Magnetic moments of V2Ni2O3F9 (C2)

The starting structure is that of V4O3F9 (C2), with the V on one of its sites replaced by Ni.

VASP relaxed the atoms and the lattice in PBE+U, with PBE PAW potentials (O, F, V_pv, Ni_pv), a 520 eV cutoff, Gaussian smearing of 0.05 eV, U = 3.25 eV on V d, U = 6.2 eV on Ni d and 5×5×3 k-points along the computed cell's own vectors. r2SCAN was run once at that geometry, with no U, from the same starting spins. The spins are collinear and spin–orbit coupling is left out, so no moment has an orbital part. An atom's moment is the part within a sphere round it, so the atoms' moments needn't add up to the cell's. In a test, such moments on V to Ni lay typically 0.2 to 0.4 μB from measured ordered moments. In a test, a search of spin orders like the one below ended with antiparallel spins for three in four known antiferromagnets, and with parallel ones for seven in eight ferromagnets.

Computing times, on virtual CPUs of a shared Intel Xeon server
Method | k-points | Work | Runs | Total CPU time
PBE+U (VASP) | 5×5×3 | 1 cell of 16 atoms, relaxed | 44 | 24 h
r2SCAN (VASP) | 5×5×3 | 1 cell of 16 atoms, fixed geometry | 1 | 1.8 h
A total includes any relaxation, mostly from another method's geometry, and further runs for band edges, spin states, other properties or references, whose cells and meshes can differ.

The atoms moved far, or the cell changed much in shape, as it relaxed. So its bonds may not be those of the starting structure. The PBE+U formation energy is against the pure elements, each relaxed by the same method but with no U on V or Ni. It includes the fitted corrections of Wang et al. (2021) that the Materials Project uses: −0.687 eV for each O, −0.462 eV for each F, −1.700 eV for each V and −2.541 eV for each Ni. In a test on known compounds, such values lay typically 0.05 eV per atom from measured enthalpies, and over 0.18 in one case of ten. It doesn't show whether the crystal is stable against other compounds.

The crystal is monoclinic, C2 (No. 5), with a = 9.205 Å, b = 5.289 Å, c = 9.507 Å, β = 107.7°. These and the sites are of the conventional cell, and the computed one has 16 atoms.

Element | Site | Position | Spin moment in PBE+U (μB) | Spin moment in r2SCAN (μB)
O | 2b | 0, 0.7407, 1/2 | 0.78 | 0.83
O | 4c | 0.0408, 0.9229, 0.2410 | −0.01 | 0.01
F | 4c | 0.0451, 0.4100, 0.7692 | 0.01 | 0.02
F | 4c | 0.2389, 0.0461, 0.7601 | 0.01 | 0.01
F | 4c | 0.1862, 0.2879, 0.4875 | 0.07 | 0.12
F | 4c | 0.2006, 0.8881, 0.0018 | 0.00 | 0.00
F | 2a | 0, 0.2226, 0 | 0.00 | 0.00
V | 4c | 0.0970, 0.0992, 0.8532 | 0.05 | 0.04
Ni | 4c | 0.3687, 0.1143, 0.6021 | 1.85 | 1.77

Property | Method and value
Net spin moment of the 16-atom cell | PBE+U gives 5.00 μB, r2SCAN gives 4.99 μB
Formation energy | PBE+U gives −2.349 eV/atom
Volume | PBE+U gives 13.78 Å³ per atom

In PBE+U the state given has parallel spins, and a gap at the computed k-points. Its spins started with sizes of 3 μB on V and 1 μB on Ni. The crystal was first relaxed from a start with parallel spins, and one other pattern of signs was then tried at that geometry. The first state is the one given. The other had antiparallel spins that cancel, and lay 169 meV per atom of Ni above it. An order that wasn't tried may lie lower. The relaxation kept the symmetry of the atoms and their starting spins. Any distortions of under 0.02 Å were then averaged out.